Relaxed structures: Ta3NbSe16I2

In Ta3NbSe16I2, every Nb atom was replaced by V or Sb. Each began in the structure of Ta3NbSe16I2, and the atoms and the lattice relaxed within its symmetry.

Ta3SbSe16I2 (F222), held on the lattice of Ta3NbSe16I2, relaxed in PBEsol (VASP):
{"group": "F222", "cell": {"a": 12.765, "b": 13.313, "c": 13.38}, "sites": [["I", "8e", 0.1513, 0, 0], ["Sb", "4d", 0.25, 0.25, 0.75], ["Se", "16k", 0.1028, 0.2112, 0.9105], ["Se", "16k", 0.1113, 0.1184, 0.6587], ["Se", "16k", 0.1237, 0.0917, 0.2184], ["Se", "16k", 0.1364, 0.1649, 0.3847], ["Ta", "4c", 0.25, 0.25, 0.25], ["Ta", "8j", 0.0102, 0.25, 0.25]]}
